Relaxed structures: CrMn3S6

In CrMn3S6, every Mn atom was replaced by Fe, Co or Ni. Each began in the structure of CrMn3S6, and the atoms and the lattice relaxed within its symmetry.

CrNi3S6 (R-3), held on the lattice of CrMn3S6, spin-polarized, relaxed in PBEsol (GPAW):
{"group": "R-3", "cell": {"a": 5.689, "c": 15.989}, "sites": [["Cr", "3b", 0, 0, 0.5], ["Ni", "3a", 0, 0, 0], ["Ni", "6c", 0, 0, 0.3261], ["S", "18f", 0.0047, 0.3266, 0.5884]]}
